Relaxed structures: Cu2Al3

In Cu2Al3, one Al atom in 18 (6-fold site) was replaced by Be, Rh or Re. All runs used one cell of 30 atoms, in which the atoms and the lattice relaxed.

Be substituting for Al (6-fold site) in Cu2Al3 (P-3m1), 1 in 18, relaxed in r2SCAN:
{"group": "P-31m", "cell": {"a": 7.075, "c": 9.916}, "sites": [["Al", "1b", 0, 0, 0.5], ["Al", "2c", "1/3", "2/3", 0], ["Al", "2d", "1/3", "2/3", 0.5], ["Al", "6k", 0, 0.3318, 0.8263], ["Al", "6k", 0, 0.3334, 0.3231], ["Be", "1a", 0, 0, 0], ["Cu", "6k", 0, 0.3239, 0.0761], ["Cu", "6k", 0, 0.3339, 0.5797]]}

Be substituting for Al (6-fold site) in Cu2Al3 (P-3m1), 1 in 18, relaxed in PBEsol:
{"group": "P-31m", "cell": {"a": 7.065, "c": 9.901}, "sites": [["Al", "1b", 0, 0, 0.5], ["Al", "2c", "1/3", "2/3", 0], ["Al", "2d", "1/3", "2/3", 0.5], ["Al", "6k", 0, 0.3318, 0.8258], ["Al", "6k", 0, 0.3336, 0.3225], ["Be", "1a", 0, 0, 0], ["Cu", "6k", 0, 0.323, 0.0751], ["Cu", "6k", 0, 0.3339, 0.5788]]}

Be substituting for Al (6-fold site) in Cu2Al3 (P-3m1), 1 in 18, relaxed in HSE06:
{"group": "P-31m", "cell": {"a": 7.123, "c": 9.948}, "sites": [["Al", "1b", 0, 0, 0.5], ["Al", "2c", "1/3", "2/3", 0], ["Al", "2d", "1/3", "2/3", 0.5], ["Al", "6k", 0, 0.3311, 0.8254], ["Al", "6k", 0, 0.3339, 0.322], ["Be", "1a", 0, 0, 0], ["Cu", "6k", 0, 0.3235, 0.075], ["Cu", "6k", 0, 0.3339, 0.5785]]}

Be substituting for Al (6-fold site) in Cu2Al3 (P-3m1), 1 in 18, relaxed in HSE12s:
{"group": "P-31m", "cell": {"a": 7.131, "c": 9.965}, "sites": [["Al", "1b", 0, 0, 0.5], ["Al", "2c", "1/3", "2/3", 0], ["Al", "2d", "1/3", "2/3", 0.5], ["Al", "6k", 0, 0.3312, 0.8253], ["Al", "6k", 0, 0.3339, 0.3219], ["Be", "1a", 0, 0, 0], ["Cu", "6k", 0, 0.3235, 0.0749], ["Cu", "6k", 0, 0.3338, 0.5784]]}

Rh substituting for Al (6-fold site) in Cu2Al3 (P-3m1), 1 in 18, relaxed in r2SCAN:
{"group": "P-31m", "cell": {"a": 7.13, "c": 9.898}, "sites": [["Al", "1b", 0, 0, 0.5], ["Al", "2c", "1/3", "2/3", 0], ["Al", "2d", "1/3", "2/3", 0.5], ["Al", "6k", 0, 0.3043, 0.8326], ["Al", "6k", 0, 0.3449, 0.3236], ["Cu", "6k", 0, 0.3287, 0.5795], ["Cu", "6k", 0, 0.3532, 0.081], ["Rh", "1a", 0, 0, 0]]}

Rh substituting for Al (6-fold site) in Cu2Al3 (P-3m1), 1 in 18, relaxed in PBEsol:
{"group": "P-31m", "cell": {"a": 7.123, "c": 9.879}, "sites": [["Al", "1b", 0, 0, 0.5], ["Al", "2c", "1/3", "2/3", 0], ["Al", "2d", "1/3", "2/3", 0.5], ["Al", "6k", 0, 0.3003, 0.8323], ["Al", "6k", 0, 0.347, 0.3231], ["Cu", "6k", 0, 0.328, 0.5789], ["Cu", "6k", 0, 0.3543, 0.0801], ["Rh", "1a", 0, 0, 0]]}

Rh substituting for Al (6-fold site) in Cu2Al3 (P-3m1), 1 in 18, relaxed in HSE06:
{"group": "P-31m", "cell": {"a": 7.178, "c": 9.929}, "sites": [["Al", "1b", 0, 0, 0.5], ["Al", "2c", "1/3", "2/3", 0], ["Al", "2d", "1/3", "2/3", 0.5], ["Al", "6k", 0, 0.2961, 0.8329], ["Al", "6k", 0, 0.3475, 0.3226], ["Cu", "6k", 0, 0.328, 0.5785], ["Cu", "6k", 0, 0.3553, 0.0797], ["Rh", "1a", 0, 0, 0]]}

Rh substituting for Al (6-fold site) in Cu2Al3 (P-3m1), 1 in 18, relaxed in HSE12s:
{"group": "P-31m", "cell": {"a": 7.185, "c": 9.942}, "sites": [["Al", "1b", 0, 0, 0.5], ["Al", "2c", "1/3", "2/3", 0], ["Al", "2d", "1/3", "2/3", 0.5], ["Al", "6k", 0, 0.2939, 0.8332], ["Al", "6k", 0, 0.3478, 0.3228], ["Cu", "6k", 0, 0.3279, 0.5787], ["Cu", "6k", 0, 0.3556, 0.0796], ["Rh", "1a", 0, 0, 0]]}

Re substituting for Al (6-fold site) in Cu2Al3 (P-3m1), 1 in 18, relaxed in r2SCAN:
{"group": "P-31m", "cell": {"a": 7.131, "c": 9.958}, "sites": [["Al", "1b", 0, 0, 0.5], ["Al", "2c", "1/3", "2/3", 0], ["Al", "2d", "1/3", "2/3", 0.5], ["Al", "6k", 0, 0.3033, 0.8314], ["Al", "6k", 0, 0.3454, 0.325], ["Cu", "6k", 0, 0.3288, 0.5803], ["Cu", "6k", 0, 0.3528, 0.0821], ["Re", "1a", 0, 0, 0]]}

Re substituting for Al (6-fold site) in Cu2Al3 (P-3m1), 1 in 18, relaxed in PBEsol:
{"group": "P-31m", "cell": {"a": 7.126, "c": 9.934}, "sites": [["Al", "1b", 0, 0, 0.5], ["Al", "2c", "1/3", "2/3", 0], ["Al", "2d", "1/3", "2/3", 0.5], ["Al", "6k", 0, 0.2998, 0.8309], ["Al", "6k", 0, 0.3475, 0.3243], ["Cu", "6k", 0, 0.3281, 0.5794], ["Cu", "6k", 0, 0.354, 0.0809], ["Re", "1a", 0, 0, 0]]}

Re substituting for Al (6-fold site) in Cu2Al3 (P-3m1), 1 in 18, relaxed in r2SCAN+SOC:
{"group": "P-31m", "cell": {"a": 7.129, "c": 9.961}, "sites": [["Al", "1b", 0, 0, 0.5], ["Al", "2c", "1/3", "2/3", 0], ["Al", "2d", "1/3", "2/3", 0.5], ["Al", "6k", 0, 0.3044, 0.8312], ["Al", "6k", 0, 0.3451, 0.3251], ["Cu", "6k", 0, 0.3289, 0.5803], ["Cu", "6k", 0, 0.3523, 0.0822], ["Re", "1a", 0, 0, 0]]}

Re substituting for Al (6-fold site) in Cu2Al3 (P-3m1), 1 in 18, relaxed in HSE06:
{"group": "P-31m", "cell": {"a": 7.19, "c": 9.975}, "sites": [["Al", "1b", 0, 0, 0.5], ["Al", "2c", "1/3", "2/3", 0], ["Al", "2d", "1/3", "2/3", 0.5], ["Al", "6k", 0, 0.292, 0.8316], ["Al", "6k", 0, 0.3497, 0.324], ["Cu", "6k", 0, 0.3272, 0.5794], ["Cu", "6k", 0, 0.3562, 0.0802], ["Re", "1a", 0, 0, 0]]}

Re substituting for Al (6-fold site) in Cu2Al3 (P-3m1), 1 in 18, relaxed in HSE12s:
{"group": "P-31m", "cell": {"a": 7.2, "c": 9.985}, "sites": [["Al", "1b", 0, 0, 0.5], ["Al", "2c", "1/3", "2/3", 0], ["Al", "2d", "1/3", "2/3", 0.5], ["Al", "6k", 0, 0.2898, 0.832], ["Al", "6k", 0, 0.3502, 0.3241], ["Cu", "6k", 0, 0.3269, 0.5796], ["Cu", "6k", 0, 0.3568, 0.0801], ["Re", "1a", 0, 0, 0]]}
